Crystal record: Li6GeWS8 (P-42m)

The starting structure is that of Li3NbS4 (P-43m), with Nb replaced by equal parts of Ge and W in one ordered arrangement.

The geometry is from PBE (our DFT code, 420 eV cutoff) under symmetry constraints. Single-point runs followed with the hybrid HSE06 (our DFT code). Values from the machine-learned potential PET-MAD-S 1.6 follow a separate relaxation.

Computing times, on virtual CPUs of a shared Intel Xeon (Granite Rapids) server
Method | k-points | One run
PBE (our DFT code) | 5×5×3 | 97 s on 1 CPU
r2SCAN (our DFT code) | 5×5×3 | 81 s on 1 CPU
HSE06 (our DFT code) | 3×3×2 | 4.8 min on 2 CPUs
PET-MAD-S 1.6 | n/a | under 1 s on 1 CPU
One run is the wall time to compute the 16-atom cell from scratch, at fixed geometry with those k-points, plus any analysis of its bands, orbitals and charges, which differs between methods.

The HSE06 k-mesh misses a band edge, which was reached by a step of 0.14 eV along the PBE bands. Spin-orbit coupling is left out of the properties listed below, though the crystal holds W. The formation energy's elemental references include the S8 molecule. A review of the runs doubts the band gap from PBE (our DFT code), RPBE (VASP) and r2SCAN (our DFT code), as the smearing may have much effect on the result.

The crystal is tetragonal (P-42m). Its primitive cell in extended XYZ format, in Å:
16
Lattice="6.0727 0 0 0 6.0727 0 0 0 11.95" pbc="T T T"
Li 3.036 0 0
Li 0 3.036 0
Li 0 0 3.24
Li 3.036 0 5.975
Li 0 3.036 5.975
Li 0 0 8.71
S 4.788 1.284 1.268
S 1.284 4.788 1.268
S 1.294 1.294 4.678
S 4.779 4.779 4.678
S 4.779 1.294 7.272
S 1.294 4.779 7.272
S 1.284 1.284 10.682
S 4.788 4.788 10.682
Ge 0 0 5.975
W 0 0 0

Property | Method and value
Band gap (eV) | PBE gives 0.03, HSE06 gives 0.48
Formation energy (eV/atom) | PBE gives −0.914, PET-MAD-S 1.6 gives −1.046
Volume per atom (Å³) | PBE gives 27.54, PET-MAD-S 1.6 gives 26.75
Bulk modulus (GPa) | PBE gives 9
Shear modulus (GPa) | PBE gives 4
Highest TO phonon at Γ (cm⁻¹) | PBE gives 473, PET-MAD-S 1.6 gives 478

RPBE in the program VASP disagrees on the volume per atom, giving 29.50 Å³.

At 0 K, PBE finds no imaginary vibration at the zone centre, though PET-MAD-S 1.6 finds almost no stiffness against one strain.